Relaxed structures: Ba2Ni3

In Ba2Ni3, a fraction x of the Ni atoms was replaced by Pt. Every composition used one cell of 5 atoms with 3 of these sites, and the atoms and the lattice relaxed.

Ba2Ni3 (P-3m1), relaxed in LDA (VASP):
{"group": "P-3m1", "cell": {"a": 4.083, "c": 8.839}, "sites": [["Ba", "2d", "1/3", "2/3", 0.2688], ["Ni", "1a", 0, 0, 0], ["Ni", "2d", "1/3", "2/3", 0.9673]]}

Ba2Ni3 (P-3m1), relaxed in rMS-RPBEl (VASP):
{"group": "P-3m1", "cell": {"a": 4.19, "c": 9.334}, "sites": [["Ba", "2d", "1/3", "2/3", 0.2616], ["Ni", "1a", 0, 0, 0], ["Ni", "2d", "1/3", "2/3", 0.9707]]}

Ba2Ni3 (P-3m1), relaxed in HISS (our DFT code):
{"group": "P-3m1", "cell": {"a": 4.217, "c": 9.023}, "sites": [["Ba", "2d", "1/3", "2/3", 0.2599], ["Ni", "1a", 0, 0, 0], ["Ni", "2d", "1/3", "2/3", 0.9666]]}

Ba2Ni2Pt (P-3m1), relaxed in PBEsol (our DFT code):
{"group": "P-3m1", "cell": {"a": 4.301, "c": 8.999}, "sites": [["Ba", "2d", "1/3", "2/3", 0.2657], ["Ni", "2d", "1/3", "2/3", 0.9671], ["Pt", "1a", 0, 0, 0]]}

Ba2Ni2Pt (P-3m1), relaxed in LDA (VASP):
{"group": "P-3m1", "cell": {"a": 4.266, "c": 8.808}, "sites": [["Ba", "2d", "1/3", "2/3", 0.2669], ["Ni", "2d", "1/3", "2/3", 0.9659], ["Pt", "1a", 0, 0, 0]]}

Ba2Ni2Pt (P-3m1), relaxed in rMS-RPBEl (VASP):
{"group": "P-3m1", "cell": {"a": 4.338, "c": 9.317}, "sites": [["Ba", "2d", "1/3", "2/3", 0.2608], ["Ni", "2d", "1/3", "2/3", 0.9702], ["Pt", "1a", 0, 0, 0]]}

Ba2Ni2Pt (P-3m1), relaxed in HISS (our DFT code):
{"group": "P-3m1", "cell": {"a": 4.363, "c": 9.064}, "sites": [["Ba", "2d", "1/3", "2/3", 0.2594], ["Ni", "2d", "1/3", "2/3", 0.9678], ["Pt", "1a", 0, 0, 0]]}

Ba2Ni2Pt (P-3m1), relaxed in HSE06 (our DFT code):
{"group": "P-3m1", "cell": {"a": 4.364, "c": 9.094}, "sites": [["Ba", "2d", "1/3", "2/3", 0.2608], ["Ni", "2d", "1/3", "2/3", 0.9685], ["Pt", "1a", 0, 0, 0]]}

Ba2NiPt2 (P-3m1), relaxed in PBEsol (our DFT code):
{"group": "P-3m1", "cell": {"a": 4.376, "c": 9.273}, "sites": [["Ba", "2d", "1/3", "2/3", 0.2681], ["Ni", "1a", 0, 0, 0], ["Pt", "2d", "1/3", "2/3", 0.9492]]}

Ba2NiPt2 (P-3m1), relaxed in rMS-RPBEl (VASP):
{"group": "P-3m1", "cell": {"a": 4.424, "c": 9.612}, "sites": [["Ba", "2d", "1/3", "2/3", 0.2627], ["Ni", "1a", 0, 0, 0], ["Pt", "2d", "1/3", "2/3", 0.9569]]}

Ba2NiPt2 (P-3m1), relaxed in HISS (our DFT code):
{"group": "P-3m1", "cell": {"a": 4.433, "c": 9.398}, "sites": [["Ba", "2d", "1/3", "2/3", 0.2636], ["Ni", "1a", 0, 0, 0], ["Pt", "2d", "1/3", "2/3", 0.952]]}

Ba2NiPt2 (P-3m1), relaxed in HSE06 (our DFT code):
{"group": "P-3m1", "cell": {"a": 4.437, "c": 9.407}, "sites": [["Ba", "2d", "1/3", "2/3", 0.2638], ["Ni", "1a", 0, 0, 0], ["Pt", "2d", "1/3", "2/3", 0.9513]]}

Ba2Pt3 (P-3m1), relaxed in PBEsol (our DFT code):
{"group": "P-3m1", "cell": {"a": 4.563, "c": 9.185}, "sites": [["Ba", "2d", "1/3", "2/3", 0.2668], ["Pt", "1a", 0, 0, 0], ["Pt", "2d", "1/3", "2/3", 0.9552]]}

Ba2Pt3 (P-3m1), relaxed in LDA (VASP):
{"group": "P-3m1", "cell": {"a": 4.534, "c": 8.987}, "sites": [["Ba", "2d", "1/3", "2/3", 0.2691], ["Pt", "1a", 0, 0, 0], ["Pt", "2d", "1/3", "2/3", 0.952]]}

Ba2Pt3 (P-3m1), relaxed in rMS-RPBEl (VASP):
{"group": "P-3m1", "cell": {"a": 4.587, "c": 9.521}, "sites": [["Ba", "2d", "1/3", "2/3", 0.264], ["Pt", "1a", 0, 0, 0], ["Pt", "2d", "1/3", "2/3", 0.9639]]}

Ba2Pt3 (P-3m1), relaxed in HISS (our DFT code):
{"group": "P-3m1", "cell": {"a": 4.599, "c": 9.344}, "sites": [["Ba", "2d", "1/3", "2/3", 0.2636], ["Pt", "1a", 0, 0, 0], ["Pt", "2d", "1/3", "2/3", 0.9591]]}

Ba2Pt3 (P-3m1), relaxed in HSE06 (our DFT code):
{"group": "P-3m1", "cell": {"a": 4.608, "c": 9.337}, "sites": [["Ba", "2d", "1/3", "2/3", 0.2637], ["Pt", "1a", 0, 0, 0], ["Pt", "2d", "1/3", "2/3", 0.9584]]}
